Relaxed structures: SnTe2

Biaxial strain was applied to SnTe2 in the (0001) plane. Positive strain is tensile. The atoms and the rest of the lattice relaxed, so that the only stress is the imposed one.

SnTe2 (P63mc), -1% biaxial strain in the (0001) plane, relaxed in r2SCAN+rVV10 (VASP):
{"group": "P6_3mc", "cell": {"a": 4.116, "c": 13.026}, "sites": [["Sn", "2b", "1/3", "2/3", 0.9999], ["Te", "2a", 0, 0, 0.1358], ["Te", "2b", "1/3", "2/3", 0.3651]]}

SnTe2 (P63mc), -1% biaxial strain in the (0001) plane, relaxed in rev-vdW-DF2 (VASP) (doubtful: it relaxed to a cell whose proportions differ from the given one's by over 8%):
{"group": "P6_3mc", "cell": {"a": 4.201, "c": 12.219}, "sites": [["Sn", "2b", "1/3", "2/3", 0.9987], ["Te", "2a", 0, 0, 0.1491], ["Te", "2b", "1/3", "2/3", 0.3531]]}

SnTe2 (P63mc), -1% biaxial strain in the (0001) plane, relaxed in LDA (GPAW) (doubtful: it relaxed to a cell whose proportions differ from the given one's by over 8%):
{"group": "P6_3mc", "cell": {"a": 4.111, "c": 11.928}, "sites": [["Sn", "2b", "1/3", "2/3", 0.9986], ["Te", "2a", 0, 0, 0.1503], ["Te", "2b", "1/3", "2/3", 0.352]]}

SnTe2 (P63mc), -2% biaxial strain in the (0001) plane, relaxed in r2SCAN+rVV10 (VASP):
{"group": "P6_3mc", "cell": {"a": 4.074, "c": 13.315}, "sites": [["Sn", "2b", "1/3", "2/3", 0.0001], ["Te", "2a", 0, 0, 0.1339], ["Te", "2b", "1/3", "2/3", 0.3669]]}

SnTe2 (P63mc), -2% biaxial strain in the (0001) plane, relaxed in rev-vdW-DF2 (VASP) (doubtful: it relaxed to a cell whose proportions differ from the given one's by over 8%):
{"group": "P6_3mc", "cell": {"a": 4.158, "c": 12.369}, "sites": [["Sn", "2b", "1/3", "2/3", 0.999], ["Te", "2a", 0, 0, 0.1482], ["Te", "2b", "1/3", "2/3", 0.3537]]}

SnTe2 (P63mc), -2% biaxial strain in the (0001) plane, relaxed in LDA (GPAW) (doubtful: it relaxed to a cell whose proportions differ from the given one's by over 8%):
{"group": "P6_3mc", "cell": {"a": 4.069, "c": 12.067}, "sites": [["Sn", "2b", "1/3", "2/3", 0.9989], ["Te", "2a", 0, 0, 0.1496], ["Te", "2b", "1/3", "2/3", 0.3524]]}

SnTe2 (P63mc), -3% biaxial strain in the (0001) plane, relaxed in r2SCAN+rVV10 (VASP):
{"group": "P6_3mc", "cell": {"a": 4.033, "c": 13.496}, "sites": [["Sn", "2b", "1/3", "2/3", 0.0001], ["Te", "2a", 0, 0, 0.1333], ["Te", "2b", "1/3", "2/3", 0.3675]]}

SnTe2 (P63mc), -3% biaxial strain in the (0001) plane, relaxed in rev-vdW-DF2 (VASP) (doubtful: it relaxed to a cell whose proportions differ from the given one's by over 8%):
{"group": "P6_3mc", "cell": {"a": 4.116, "c": 12.525}, "sites": [["Sn", "2b", "1/3", "2/3", 0.9992], ["Te", "2a", 0, 0, 0.1473], ["Te", "2b", "1/3", "2/3", 0.3544]]}

SnTe2 (P63mc), -3% biaxial strain in the (0001) plane, relaxed in LDA (GPAW) (doubtful: it relaxed to a cell whose proportions differ from the given one's by over 8%):
{"group": "P6_3mc", "cell": {"a": 4.028, "c": 12.211}, "sites": [["Sn", "2b", "1/3", "2/3", 0.9991], ["Te", "2a", 0, 0, 0.1489], ["Te", "2b", "1/3", "2/3", 0.3529]]}

SnTe2 (P63mc), -3% biaxial strain in the (0001) plane, other dimensions held, relaxed in r2SCAN+rVV10 (VASP):
{"group": "P6_3mc", "cell": {"a": 4.033, "c": 12.786}, "sites": [["Sn", "2b", "1/3", "2/3", 0.9998], ["Te", "2a", 0, 0, 0.14], ["Te", "2b", "1/3", "2/3", 0.361]]}

SnTe2 (P63mc), -3% biaxial strain in the (0001) plane, other dimensions held, relaxed in rev-vdW-DF2 (VASP):
{"group": "P6_3mc", "cell": {"a": 4.116, "c": 12.086}, "sites": [["Sn", "2b", "1/3", "2/3", 0.9987], ["Te", "2a", 0, 0, 0.1511], ["Te", "2b", "1/3", "2/3", 0.3511]]}

SnTe2 (P63mc), -3% biaxial strain in the (0001) plane, other dimensions held, relaxed in LDA (GPAW) (doubtful: it relaxed to a cell whose proportions differ from the given one's by over 8%):
{"group": "P6_3mc", "cell": {"a": 4.028, "c": 11.801}, "sites": [["Sn", "2b", "1/3", "2/3", 0.9986], ["Te", "2a", 0, 0, 0.1523], ["Te", "2b", "1/3", "2/3", 0.3501]]}
